Relaxed structures from a DFT study of interstitial Ru in Cu2O (Pn-3m)

They can include metastable forms and reference structures, such as a clean host or a free molecule. Learned potentials proposed many of the starting structures, and made any amorphous part.

A periodic cell (Cu36O18Ru, charge +2), relaxed in r2SCAN:
55
Lattice="0 -4.2466 -8.4931 -8.4931 0 4.2466 -4.2466 8.4931 0" pbc="T T T"
Cu -0.333 -4.087 -8.357
O -3.19 1.021 -7.465
Cu -6.286 0.003 -6.41
Cu -4.151 2.188 -6.411
Cu -6.358 4.252 -6.384
Cu -4.32 -2.184 -6.323
Cu -2.199 0.005 -6.323
O -9.484 3.094 -5.401
O -5.286 -1.014 -5.278
O -5.151 3.317 -5.347
O -1.149 -1.009 -5.225
Cu -10.466 1.783 -4.394
Cu -8.148 4.113 -4.402
Cu -4.214 0.071 -4.272
Cu -6.286 2.259 -4.348
Ru -10.612 4.261 -4.251
Cu -2.173 -2.077 -4.151
Cu -8.474 0.006 -4.24
Cu -4.103 4.312 -4.193
Cu -6.501 -1.77 -4.093
O -7.447 1.242 -3.333
O -3.158 1.071 -3.161
O -7.501 -3.071 -3.094
O -7.455 5.309 -3.14
Cu -4.386 -2.135 -2.178
Cu -6.472 0.113 -2.248
Cu -8.537 2.209 -2.193
Cu -8.614 -2.056 -2.05
Cu -2.108 -0.017 -2.133
Cu -4.229 2.12 -2.134
Cu -6.364 4.271 -2.104
Cu -4.098 6.387 -2.07
Cu -10.722 4.44 -1.794
O -5.474 -1.022 -1.189
O -5.302 3.169 -1.1
O -5.27 7.432 -1.099
O -9.571 3.195 -1.031
Cu -4.362 -0.056 -0.077
Cu -6.394 2.141 -0.051
Cu -6.302 6.331 -0.076
Cu -8.553 0.087 -0.001
Cu -10.574 2.123 0.05
Cu -8.438 4.18 0.005
Cu -4.265 4.192 0.009
Cu -10.607 6.369 -0.008
Cu -2.186 2.002 0.092
O -7.41 1.073 1.026
O -7.339 5.264 0.988
O -3.327 0.943 1.087
O -11.5 5.282 1.18
Cu -6.247 -0.174 1.77
Cu -8.371 6.33 2.045
Cu -8.438 2.055 2.197
Cu -10.488 4.158 2.238
O -9.518 3.034 3.337

A periodic cell (Cu36O18Ru, charge +2, atomic moments summing to 2 μB), relaxed in r2SCAN:
55
Lattice="0 -4.2466 -8.4931 -8.4931 0 4.2466 -4.2466 8.4931 0" pbc="T T T"
Cu -0.358 -4.078 -8.308
O -3.189 1.046 -7.472
Cu -4.149 2.219 -6.428
Cu -6.361 4.255 -6.382
Cu -4.331 -2.21 -6.316
Cu -2.215 0.02 -6.322
O -9.471 3.068 -5.409
O -5.296 -1.037 -5.276
O -5.153 3.323 -5.337
O -1.165 -0.998 -5.229
Cu -10.46 1.772 -4.409
Cu -8.117 4.101 -4.428
Cu -4.223 0.044 -4.263
Cu -6.279 2.246 -4.345
Cu -2.176 -2.083 -4.163
Cu -8.474 0.004 -4.244
Ru -10.608 4.256 -4.245
Cu -4.128 4.323 -4.16
Cu -6.508 -1.759 -4.078
O -7.442 1.229 -3.327
O -3.169 1.074 -3.178
O -7.444 5.285 -3.156
O -7.498 -3.053 -3.078
Cu -4.368 -2.157 -2.195
Cu -6.46 0.105 -2.239
Cu -8.538 2.223 -2.221
Cu -2.124 0 -2.129
Cu -4.229 2.121 -2.135
Cu -6.346 4.263 -2.111
Cu -8.611 -2.056 -2.027
Cu -4.114 6.415 -2.047
Cu -10.745 4.431 -1.742
O -5.458 -1.049 -1.202
O -5.294 3.169 -1.089
O -5.275 7.472 -1.083
O -9.559 3.191 -1.036
Cu -4.353 -0.069 -0.089
Cu -6.3 6.351 -0.074
Cu -8.556 0.063 0.019
Cu -10.592 2.125 0.024
Cu -6.378 2.141 -0.035
Cu -8.424 4.208 -0.032
Cu -4.265 4.214 0.005
Cu -10.611 6.368 -0.003
Cu -2.197 2.016 0.084
O -7.41 1.069 1.026
O -7.318 5.258 0.977
O -3.328 0.942 1.077
O -11.52 5.305 1.203
Cu -6.238 -0.18 1.749
Cu -8.365 6.32 2.021
Cu -6.277 4.238 2.076
Cu -8.431 2.04 2.21
Cu -10.497 4.16 2.231
O -9.518 3.037 3.324

A periodic cell (Cu36O18Ru, charge +4), relaxed in r2SCAN:
55
Lattice="0 -4.2466 -8.4931 -8.4931 0 4.2466 -4.2466 8.4931 0" pbc="T T T"
O -3.203 0.946 -7.458
Cu -4.38 1.958 -6.452
Cu -4.303 -2.001 -6.352
Cu -2.189 -0.081 -6.292
Cu -6.366 4.294 -6.262
O -5.41 -0.872 -5.402
O -9.562 3.061 -5.383
O -5.339 3.082 -5.348
O -1.174 -1.105 -5.128
Cu -6.587 -1.884 -4.396
Cu -4.217 4.17 -4.373
Cu -8.559 -0.07 -4.319
Cu -4.254 0.025 -4.25
Cu -10.648 2.023 -4.297
Cu -6.444 2.096 -4.27
Cu -8.469 4.135 -4.348
Cu -2.279 -2.15 -4.067
Cu -2.079 1.964 -4.143
Cu -12.446 4.246 -4.06
O -7.509 0.999 -3.257
O -3.127 0.913 -3.05
O -7.7 5.275 -3.058
O -7.324 -2.962 -3.041
Ru -9.657 5.413 -2.468
Cu -11.008 3.393 -2.214
Cu -4.083 6.357 -2.218
Cu -3.706 -1.367 -2.075
Cu -6.37 0.094 -2.137
Cu -8.544 2.017 -2.139
Cu -4.232 2.064 -2.12
Cu -6.501 4.206 -2.147
Cu -8.561 -2.099 -1.973
Cu -1.814 0.054 -2.046
O -5.336 3.183 -1.183
O -5.241 -0.876 -1.049
O -9.587 3.035 -1.017
O -4.942 7.488 -1.014
Cu -8.569 4.326 -0.21
Cu -6.221 6.47 -0.157
Cu -4.278 4.235 -0.11
Cu -10.503 6.391 -0.121
Cu -6.358 2.15 -0.049
Cu -8.517 -0.014 0.084
Cu -2.125 2.147 0.062
Cu -4.209 0.083 0.154
O -7.435 5.42 0.753
O -11.619 5.275 0.86
O -7.37 1.078 1.053
O -3.153 1.156 1.219
Cu -6.469 4.33 1.906
Cu -8.51 6.357 1.93
Cu -10.634 4.201 2
Cu -6.312 -0.046 2.058
Cu -8.45 2.104 2.13
O -9.62 3.127 3.11

A periodic cell (Cu36O18Ru, atomic moments summing to 2 μB), relaxed in r2SCAN:
55
Lattice="0 -4.2466 -8.4931 -8.4931 0 4.2466 -4.2466 8.4931 0" pbc="T T T"
O -3.191 0.825 -7.434
O -3.128 -2.845 -7.212
Cu -4.245 1.973 -6.446
Cu -2.077 -0.149 -6.326
Cu -6.376 4.363 -6.318
Cu -4.235 -2.648 -5.604
O -5.373 -0.935 -5.599
O -5.352 3.061 -5.465
O -1.01 -1.158 -5.209
Cu -6.471 -1.924 -4.49
Cu -8.256 3.613 -4.479
Cu -8.533 -0.115 -4.394
Cu -6.37 1.986 -4.352
Cu -4.389 4.186 -4.367
Cu -4.313 -0.142 -4.279
Cu -10.679 1.876 -4.319
Cu -2.203 -2.308 -4.246
Cu -2.25 1.879 -4.199
Cu -8.234 -4.083 -4.147
O -7.439 0.889 -3.311
O -7.132 -3.015 -3.128
O -3.286 0.865 -3.057
Ru -8.77 5.563 -3.101
Cu -6.86 3.912 -2.515
O -7.03 5.979 -2.393
Cu -8.551 1.985 -2.266
Cu -4.344 2.125 -2.198
Cu -8.338 -2.088 -2.051
Cu -10.68 4.093 -2.112
Cu -4.185 6.445 -2.086
Cu -6.401 0.062 -2.038
Cu -1.962 0.143 -1.958
Cu -3.868 -1.392 -1.322
O -5.442 3.327 -1.333
O -9.721 2.881 -1.104
O -5.057 7.596 -0.926
O -5.444 -0.688 -0.654
Cu -8.574 4.124 -0.301
Cu -6.454 2.254 -0.204
Cu -4.354 4.282 -0.174
Cu -2.127 2.248 0.019
Cu -8.477 0.002 0.065
Cu -6.141 6.446 0.069
Cu -10.76 6.493 0.094
Cu -4.35 0.434 0.335
O -7.499 5.313 0.681
O -11.879 5.291 0.95
O -7.345 1.151 1.004
Cu -6.448 4.288 1.803
Cu -8.618 6.166 1.868
Cu -8.504 2.152 2.017
Cu -10.797 4.213 1.98
Cu -6.359 0.017 2.115
O -9.666 3.178 3
O -9.708 7.133 2.99

A periodic cell (Cu36O18Ru, charge -2), relaxed in r2SCAN:
55
Lattice="0 -4.2466 -8.4931 -8.4931 0 4.2466 -4.2466 8.4931 0" pbc="T T T"
Cu -4.443 3.953 -8.258
O -3.114 0.831 -7.232
Cu -1.922 -0.284 -6.373
Cu -4.255 1.977 -6.277
Cu -6.508 4.262 -6.314
Cu -4.634 -2.872 -5.907
O -5.047 -0.898 -5.801
O -0.736 -1.446 -5.581
O -5.365 3.153 -5.322
Cu -6.348 -1.482 -4.463
Cu -4.218 0.036 -4.457
Cu -10.736 1.834 -4.26
Cu -1.845 -2.051 -4.213
Cu -6.533 2.272 -4.19
Cu -4.22 4.125 -4.2
Cu -8.404 0.058 -4.117
Cu -2.125 1.987 -4.054
Ru -10.376 4.479 -4.117
Cu -7.794 4.533 -4.09
O -3.371 0.992 -3.12
O -7.526 1.274 -3
Cu -8.77 2.795 -2.784
O -7.25 6.012 -2.827
O -11.908 4.691 -2.716
Cu -5.087 -2.322 -2.528
Cu -7.644 -1.878 -2.496
Cu -4.192 6.325 -2.261
Cu -2.198 -0.015 -2.123
Cu -6.303 0.147 -2.104
Cu -4.359 2.171 -2.113
Cu -6.328 4.63 -2.027
Cu -10.69 3.876 -1.583
O -5.26 7.423 -1.195
O -5.156 -0.967 -1.082
O -5.37 3.33 -1.105
O -9.339 2.889 -0.767
Cu -8.41 -0.216 -0.218
Cu -6.451 2.202 -0.127
Cu -10.478 6.399 -0.052
Cu -4.183 0.092 0.042
Cu -2.148 2.164 0.043
Cu -4.199 4.252 -0.004
Cu -6.36 6.474 -0.04
Cu -8.457 4.195 0.17
O -7.6 1.108 0.804
O -11.542 5.234 0.996
O -7.487 5.503 1.054
O -3.253 1.217 1.158
Cu -6.61 -0.1 1.79
Cu -6.3 4.409 1.934
Cu -8.456 2.12 2.113
Cu -10.536 4.219 2.192
Cu -8.583 6.49 2.159
O -10.035 7.24 2.99
O -9.448 3.173 3.287

A periodic cell (Cu36O18Ru, charge -3, atomic moments summing to 1 μB), relaxed in r2SCAN:
55
Lattice="0 -4.2466 -8.4931 -8.4931 0 4.2466 -4.2466 8.4931 0" pbc="T T T"
Cu -4.431 3.925 -8.261
O -3.119 0.809 -7.192
Cu -1.907 -0.312 -6.371
Cu -4.261 1.973 -6.25
Cu -6.521 4.248 -6.296
Cu -4.607 -2.913 -5.928
O -5.052 -0.914 -5.865
O -0.711 -1.478 -5.596
O -5.422 3.095 -5.287
Cu -4.211 0.005 -4.505
Cu -6.321 -1.435 -4.449
Cu -1.828 -2.062 -4.22
Cu -10.771 1.831 -4.213
Cu -4.261 4.102 -4.215
Cu -8.399 0.063 -4.071
Cu -6.576 2.267 -4.117
Ru -10.321 4.533 -4.133
Cu -7.802 4.565 -4.089
Cu -2.118 2.005 -4.038
O -3.368 0.957 -3.155
O -7.575 1.292 -2.915
Cu -8.794 2.842 -2.803
O -7.219 6.032 -2.804
O -12.056 4.606 -2.608
Cu -5.066 -2.303 -2.51
Cu -7.598 -1.949 -2.531
Cu -4.174 6.3 -2.298
Cu -2.176 -0.025 -2.141
Cu -6.306 0.143 -2.091
Cu -4.354 2.139 -2.138
Cu -6.309 4.638 -2.01
Cu -10.7 3.88 -1.599
O -5.226 7.411 -1.219
O -5.347 3.319 -1.115
O -5.126 -0.94 -1.04
O -9.343 2.937 -0.74
Cu -8.39 -0.241 -0.24
Cu -6.461 2.211 -0.146
Cu -10.474 6.407 -0.056
Cu -4.135 0.127 0.049
Cu -2.119 2.205 -0.003
Cu -4.185 4.24 0.005
Cu -6.345 6.486 -0.04
Cu -8.462 4.256 0.178
O -7.611 1.11 0.778
O -11.548 5.207 0.941
O -3.191 1.26 1.137
O -7.497 5.559 1.077
Cu -6.638 -0.105 1.78
Cu -6.297 4.427 1.897
Cu -8.441 2.137 2.092
Cu -10.557 4.21 2.167
Cu -8.616 6.532 2.191
O -10.154 7.18 2.979
O -9.413 3.22 3.259

A periodic cell (Cu36O18Ru, charge -1, atomic moments summing to 1.1 μB), relaxed in r2SCAN:
55
Lattice="0 -4.2466 -8.4931 -8.4931 0 4.2466 -4.2466 8.4931 0" pbc="T T T"
Cu -4.443 3.962 -8.248
O -3.112 0.844 -7.255
Cu -1.931 -0.268 -6.374
Cu -4.26 1.964 -6.288
Cu -6.488 4.246 -6.323
Cu -4.617 -2.866 -5.878
O -5.063 -0.926 -5.793
O -0.737 -1.398 -5.553
O -5.342 3.155 -5.327
Cu -6.379 -1.484 -4.462
Cu -4.223 0.013 -4.459
Cu -10.734 1.841 -4.29
Cu -1.857 -2.039 -4.212
Cu -6.515 2.272 -4.205
Cu -4.223 4.137 -4.196
Cu -8.422 0.059 -4.131
Cu -2.12 1.973 -4.061
Ru -10.383 4.442 -4.088
Cu -7.782 4.5 -4.083
O -3.368 0.98 -3.135
O -7.529 1.277 -3.034
Cu -8.77 2.776 -2.754
O -7.255 5.972 -2.84
O -11.891 4.729 -2.716
Cu -5.076 -2.293 -2.555
Cu -7.668 -1.849 -2.478
Cu -4.191 6.328 -2.253
Cu -2.193 -0.019 -2.132
Cu -6.319 0.164 -2.109
Cu -4.346 2.156 -2.117
Cu -6.319 4.612 -2.022
Cu -10.7 3.89 -1.583
O -5.253 7.433 -1.192
O -5.182 -0.962 -1.098
O -5.362 3.31 -1.107
O -9.357 2.894 -0.783
Cu -8.41 -0.184 -0.177
Cu -6.445 2.204 -0.107
Cu -10.486 6.404 -0.058
Cu -6.351 6.465 -0.055
Cu -4.194 0.083 0.032
Cu -4.207 4.243 -0.001
Cu -2.155 2.151 0.07
Cu -8.459 4.188 0.161
O -7.583 1.123 0.856
O -11.543 5.245 0.991
O -7.475 5.488 1.034
O -3.261 1.185 1.174
Cu -6.586 -0.102 1.8
Cu -6.303 4.386 1.925
Cu -8.48 2.141 2.131
Cu -8.566 6.495 2.113
Cu -10.543 4.224 2.186
O -9.973 7.27 2.99
O -9.481 3.178 3.301

A periodic cell (Cu36O18Ru, charge +1, atomic moments summing to 1 μB), relaxed in r2SCAN:
55
Lattice="0 -4.2466 -8.4931 -8.4931 0 4.2466 -4.2466 8.4931 0" pbc="T T T"
Cu -0.352 -4.089 -8.327
O -3.189 1.025 -7.468
Cu -6.283 -0.001 -6.41
Cu -4.145 2.208 -6.426
Cu -6.359 4.253 -6.384
Cu -4.328 -2.199 -6.315
Cu -2.207 0.007 -6.324
O -9.466 3.077 -5.417
O -5.29 -1.017 -5.275
O -5.152 3.316 -5.344
O -1.16 -1.005 -5.224
Cu -10.461 1.785 -4.403
Cu -6.284 2.251 -4.351
Cu -8.121 4.116 -4.426
Cu -4.224 0.071 -4.268
Cu -8.475 0.004 -4.242
Ru -10.607 4.258 -4.248
Cu -4.108 4.311 -4.186
Cu -2.174 -2.075 -4.147
Cu -6.505 -1.773 -4.083
O -7.449 1.239 -3.332
O -3.167 1.066 -3.158
O -7.505 -3.061 -3.073
O -7.454 5.31 -3.141
Cu -4.392 -2.14 -2.182
Cu -6.474 0.114 -2.244
Cu -8.542 2.221 -2.21
Cu -2.117 -0.017 -2.128
Cu -4.231 2.122 -2.133
Cu -6.356 4.279 -2.113
Cu -4.096 6.396 -2.063
Cu -8.617 -2.055 -2.038
Cu -10.727 4.432 -1.758
O -5.473 -1.022 -1.192
O -5.299 3.179 -1.104
O -5.272 7.44 -1.098
O -9.564 3.18 -1.013
Cu -4.361 -0.054 -0.08
Cu -6.383 2.144 -0.057
Cu -6.305 6.335 -0.087
Cu -8.55 0.08 -0.003
Cu -8.437 4.183 0.004
Cu -4.259 4.195 0.007
Cu -10.61 6.371 -0.005
Cu -2.188 2.01 0.091
Cu -10.584 2.119 0.057
O -7.411 1.08 1.009
O -7.324 5.257 0.978
O -3.327 0.946 1.083
O -11.506 5.283 1.187
Cu -6.24 -0.171 1.755
Cu -8.362 6.317 2.03
Cu -8.431 2.042 2.206
Cu -10.488 4.156 2.233
O -9.516 3.033 3.33

A periodic cell (Cu36O18Ru, charge +1, atomic moments summing to 3 μB), relaxed in r2SCAN:
55
Lattice="0 -4.2466 -8.4931 -8.4931 0 4.2466 -4.2466 8.4931 0" pbc="T T T"
Cu -0.358 -4.057 -8.302
O -3.193 1.022 -7.472
Cu -4.14 2.216 -6.432
Cu -6.361 4.254 -6.383
Cu -4.335 -2.204 -6.315
Cu -2.214 0.014 -6.317
O -9.457 3.046 -5.452
O -5.288 -1.013 -5.276
O -5.153 3.313 -5.344
O -1.187 -0.994 -5.197
Cu -10.438 1.748 -4.406
Cu -6.286 2.242 -4.354
Cu -8.114 4.086 -4.438
Cu -4.23 0.07 -4.259
Cu -8.475 0.004 -4.243
Ru -10.604 4.257 -4.246
Cu -4.13 4.314 -4.171
Cu -2.201 -2.084 -4.142
Cu -6.525 -1.731 -4.076
O -7.447 1.237 -3.326
O -3.166 1.067 -3.156
O -7.481 5.291 -3.145
O -7.506 -3.032 -3.038
Cu -4.393 -2.141 -2.183
Cu -6.467 0.121 -2.23
Cu -8.546 2.222 -2.212
Cu -2.108 -0.008 -2.126
Cu -4.233 2.123 -2.134
Cu -6.367 4.273 -2.116
Cu -4.094 6.401 -2.059
Cu -8.634 -2.028 -2.014
Cu -10.745 4.443 -1.734
O -5.466 -1.027 -1.188
O -5.303 3.179 -1.108
O -5.242 7.469 -1.093
O -9.57 3.182 -1.018
Cu -4.347 -0.058 -0.085
Cu -6.38 2.138 -0.059
Cu -6.274 6.346 -0.098
Cu -8.553 0.081 0.005
Cu -8.433 4.181 -0.009
Cu -4.258 4.194 -0.003
Cu -10.611 6.37 -0.002
Cu -2.195 2.02 0.086
Cu -10.59 2.125 0.057
O -7.293 5.245 0.942
O -7.403 1.073 1.012
O -3.327 0.95 1.083
O -11.516 5.287 1.189
Cu -6.231 -0.186 1.744
Cu -8.337 6.283 2.004
Cu -6.275 4.24 2.073
Cu -8.424 2.038 2.207
Cu -10.487 4.15 2.22
O -9.516 3.031 3.322

A periodic cell (Cu36O18Ru, charge +3, atomic moments summing to 1 μB), relaxed in r2SCAN:
55
Lattice="0 -4.2466 -8.4931 -8.4931 0 4.2466 -4.2466 8.4931 0" pbc="T T T"
Cu -0.342 -4.078 -8.358
O -3.191 1.039 -7.469
Cu -4.157 2.198 -6.417
Cu -6.358 4.255 -6.384
Cu -4.316 -2.189 -6.32
Cu -2.204 0.02 -6.323
O -9.487 3.096 -5.4
O -5.292 -1.032 -5.276
O -5.152 3.32 -5.342
O -1.149 -0.999 -5.232
Cu -10.466 1.773 -4.403
Cu -8.143 4.109 -4.402
Cu -4.211 0.037 -4.258
Cu -6.286 2.255 -4.347
Cu -2.166 -2.078 -4.162
Cu -8.474 0.006 -4.242
Ru -10.612 4.26 -4.248
Cu -4.117 4.321 -4.179
Cu -6.504 -1.764 -4.085
O -7.445 1.235 -3.328
O -3.161 1.071 -3.171
O -7.45 5.302 -3.153
O -7.498 -3.077 -3.09
Cu -4.371 -2.141 -2.185
Cu -6.467 0.104 -2.244
Cu -8.532 2.218 -2.201
Cu -8.608 -2.048 -2.05
Cu -2.112 -0.012 -2.133
Cu -4.228 2.119 -2.135
Cu -6.359 4.267 -2.108
Cu -4.106 6.395 -2.059
Cu -10.728 4.439 -1.775
O -5.464 -1.038 -1.192
O -5.3 3.167 -1.096
O -5.274 7.442 -1.09
O -9.57 3.198 -1.042
Cu -4.352 -0.066 -0.083
Cu -6.313 6.337 -0.071
Cu -8.554 0.079 0.015
Cu -10.577 2.118 0.034
Cu -6.388 2.144 -0.039
Cu -8.429 4.188 -0.014
Cu -4.275 4.215 0.002
Cu -10.608 6.369 -0.005
Cu -2.188 2.008 0.088
O -7.404 1.068 1.035
O -7.339 5.26 0.992
O -3.326 0.943 1.082
O -11.508 5.293 1.188
Cu -6.241 -0.172 1.765
Cu -8.376 6.327 2.046
Cu -6.283 4.241 2.082
Cu -8.439 2.047 2.199
Cu -10.492 4.159 2.236
O -9.516 3.035 3.329

A periodic cell (Cu36O18Ru, charge +3, atomic moments summing to 3 μB), relaxed in r2SCAN:
55
Lattice="0 -4.2466 -8.4931 -8.4931 0 4.2466 -4.2466 8.4931 0" pbc="T T T"
Cu -0.358 -4.047 -8.319
O -3.182 1.052 -7.468
Cu -4.154 2.214 -6.425
Cu -6.359 4.256 -6.384
Cu -4.324 -2.203 -6.319
Cu -2.212 0.032 -6.311
O -9.442 3.053 -5.433
O -5.302 -1.044 -5.278
O -5.162 3.311 -5.335
O -1.172 -0.975 -5.198
Cu -10.445 1.744 -4.421
Cu -8.112 4.075 -4.434
Cu -4.221 0.017 -4.252
Cu -6.281 2.232 -4.336
Cu -2.199 -2.073 -4.163
Cu -8.474 0.005 -4.243
Ru -10.605 4.256 -4.248
Cu -4.146 4.322 -4.162
Cu -6.524 -1.729 -4.065
O -7.44 1.221 -3.309
O -3.179 1.064 -3.172
O -7.459 5.273 -3.171
O -7.523 -3.043 -3.061
Cu -4.382 -2.176 -2.201
Cu -6.448 0.105 -2.22
Cu -8.54 2.208 -2.202
Cu -2.118 0.005 -2.126
Cu -4.232 2.123 -2.134
Cu -6.361 4.257 -2.116
Cu -8.621 -2.021 -2.01
Cu -4.107 6.43 -2.043
Cu -10.766 4.444 -1.724
O -5.441 -1.056 -1.19
O -5.29 3.182 -1.095
O -5.263 7.485 -1.074
O -9.584 3.182 -1.043
Cu -4.335 -0.067 -0.088
Cu -8.422 4.188 -0.056
Cu -6.276 6.344 -0.077
Cu -10.605 2.122 0.035
Cu -6.367 2.145 -0.043
Cu -4.268 4.24 -0.005
Cu -10.611 6.367 -0.001
Cu -8.554 0.077 0.052
Cu -2.199 2.033 0.079
O -7.302 5.231 0.942
O -7.387 1.079 1.037
O -3.319 0.953 1.076
O -11.537 5.309 1.195
Cu -6.216 -0.189 1.731
Cu -8.347 6.277 1.999
Cu -6.276 4.228 2.067
Cu -8.432 2.056 2.196
Cu -10.508 4.161 2.218
O -9.52 3.046 3.311

A periodic cell (Cu36O18Ru, charge +3, atomic moments summing to 1 μB), relaxed in r2SCAN:
55
Lattice="0 -4.2466 -8.4931 -8.4931 0 4.2466 -4.2466 8.4931 0" pbc="T T T"
O -2.952 1.053 -7.407
O -2.917 -3.116 -7.314
Cu -4.154 1.978 -6.356
Cu -4.108 -2.092 -6.348
Cu -6.274 4.102 -6.32
Cu -2.047 -0.06 -6.232
Cu -0.307 -2.654 -5.712
O -9.538 3.17 -5.475
O -5.227 -0.99 -5.391
O -5.384 2.858 -5.291
Cu -8.334 0.277 -5.117
O -1.295 -1.199 -4.972
Cu -6.361 -1.978 -4.323
Cu -6.558 1.892 -4.254
Cu -10.447 2.05 -4.334
Cu -8.448 -3.955 -4.245
Cu -4.166 -0.026 -4.22
Cu -2.235 2.148 -4.203
Cu -4.384 3.984 -4.191
Cu -8.651 4.16 -4.223
Cu -2.402 -2.231 -3.959
O -7.593 -2.733 -3.125
O -3.141 0.988 -3.075
O -7.693 5.108 -2.995
Ru -8.109 -0.731 -2.868
O -7.413 1.101 -2.846
Cu -8.709 2.15 -2.058
Cu -4.186 2.101 -2.056
Cu -10.82 4.54 -2.097
Cu -4.235 6.371 -2.079
Cu -2.007 -0.007 -2.012
Cu -6.449 4.176 -2.017
Cu -8.57 6.31 -1.928
Cu -6.06 0.263 -1.822
O -9.849 3.278 -1.134
O -5.186 3.266 -1.044
O -5.124 7.502 -0.935
O -5.194 -1.014 -0.812
Cu -8.638 4.254 -0.108
Cu -8.527 -0.066 0.009
Cu -6.264 2.193 -0.011
Cu -4.088 4.311 0.013
Cu -10.694 6.362 0.011
Cu -6.274 6.419 0.015
Cu -1.924 2.269 0.104
Cu -3.998 0.011 0.166
O -7.386 1.076 0.917
O -7.422 5.264 0.892
O -11.872 5.269 0.96
Cu -8.531 2.082 1.941
Cu -8.412 6.442 1.927
Cu -6.371 0.035 2.041
Cu -10.749 4.202 1.967
Cu -6.298 4.276 1.981
O -9.608 3.166 2.972

A periodic cell (Cu36O18Ru, charge +2), relaxed in r2SCAN:
55
Lattice="0 -4.2466 -8.4931 -8.4931 0 4.2466 -4.2466 8.4931 0" pbc="T T T"
O -3.192 1.097 -7.372
Cu -6.537 4.373 -6.614
Cu -4.39 -2.186 -6.53
Cu -4.214 2.308 -6.448
Cu -6.265 0.031 -6.35
Cu -2.084 0.201 -6.213
O -5.244 3.549 -5.564
O -9.706 3.263 -5.379
O -5.196 -1.049 -5.325
O -0.934 -0.741 -5.161
Cu -6.371 2.526 -4.527
Cu -8.529 4.354 -4.459
Cu -6.413 -2.115 -4.427
Cu -2.007 -1.916 -4.282
Cu -8.551 -4.05 -4.174
Cu -8.551 0.24 -4.232
Cu -10.686 2.249 -4.176
Cu -4.256 4.337 -4.215
Cu -4.263 -0.001 -4.121
Cu -2.227 2.17 -4.117
O -7.561 1.602 -3.49
O -7.297 5.313 -3.468
O -7.427 -2.967 -3.074
O -3.279 1.121 -3.029
Cu -6.387 0.549 -2.443
Cu -6.307 4.312 -2.272
Cu -8.583 2.389 -2.182
Cu -8.775 -1.966 -2.143
Cu -10.736 4.152 -2.093
Cu -2.179 0.032 -2.035
Cu -4.398 2.187 -2.021
Cu -8.047 6.156 -2.013
Cu -4.263 6.344 -1.952
Ru -6.235 -1.785 -1.871
O -5.443 3.307 -0.996
O -5.302 7.513 -0.99
O -9.626 3.215 -0.915
O -9.02 6.843 -0.602
Cu -5.008 0.263 -0.383
Cu -7.53 -0.25 -0.341
Cu -6.567 2.202 -0.006
Cu -6.309 6.347 0.039
Cu -2.273 2.036 0.073
Cu -4.313 4.295 0.091
Cu -8.48 4.174 0.195
Cu -10.33 6.068 0.524
O -3.569 0.908 0.78
O -7.678 1.122 1.03
O -7.389 5.334 1.158
O -11.735 5.154 1.339
Cu -6.556 0.126 2.112
Cu -8.493 6.4 2.217
Cu -8.543 2.099 2.301
Cu -10.643 4.12 2.403
O -9.522 3.126 3.487

A periodic cell (Cu36O18Ru, charge +2), relaxed in r2SCAN:
55
Lattice="0 -4.2466 -8.4931 -8.4931 0 4.2466 -4.2466 8.4931 0" pbc="T T T"
O -3.297 0.776 -7.121
Cu -4.275 -2.199 -6.529
Cu -6.441 4.209 -6.472
Cu -4.282 2.07 -6.257
Cu -2.101 -0.242 -6.146
O -5.226 -1.085 -5.387
O -5.324 3.271 -5.329
O -0.91 -1.219 -5.124
Cu -8.942 4.446 -4.94
O -9.142 2.548 -4.681
Cu -6.356 -2.152 -4.392
Cu -2.163 -2.279 -4.263
Cu -4.234 4.366 -4.268
Cu -4.214 -0.032 -4.248
Cu -6.227 2.059 -4.242
Cu -8.377 -0.119 -4.085
Cu -10.428 1.715 -3.673
O -7.729 5.127 -3.553
O -7.421 -3.173 -3.28
O -3.176 1.114 -3.233
O -7.234 0.976 -3.114
Cu -6.497 4.332 -2.416
Cu -4.251 -2.213 -2.312
Cu -4.197 2.298 -2.282
Cu -4.447 6.348 -2.312
Cu -2.123 0.05 -2.187
Cu -10.645 4.256 -2.184
Cu -8.39 -2.204 -2.057
Cu -6.088 -0.057 -2.114
Cu -8.383 2.026 -2.089
O -5.257 3.463 -1.34
O -9.554 3.166 -1.188
O -4.98 -1.067 -1.074
O -5.331 7.461 -1.147
Cu -6.366 2.462 -0.258
Cu -8.492 4.282 -0.157
Cu -10.473 6.326 -0.239
Cu -8.476 0.15 -0.065
Cu -2.203 2.025 -0.062
Cu -6.304 6.339 -0.09
Cu -10.604 2.199 -0.022
Cu -4.27 4.249 0.01
O -7.568 1.521 0.755
Cu -4.686 -0.446 0.876
O -3.288 0.913 0.879
O -7.339 5.236 0.932
O -11.542 5.423 1.053
Cu -6.652 0.474 2.043
Cu -6.251 4.203 1.993
Cu -8.564 2.319 2.068
Cu -10.656 4.077 2.09
Cu -8.041 6.076 2.44
Ru -10.433 6.623 2.369
O -9.57 3.196 3.328
Cu -8.371 -0.033 4.081
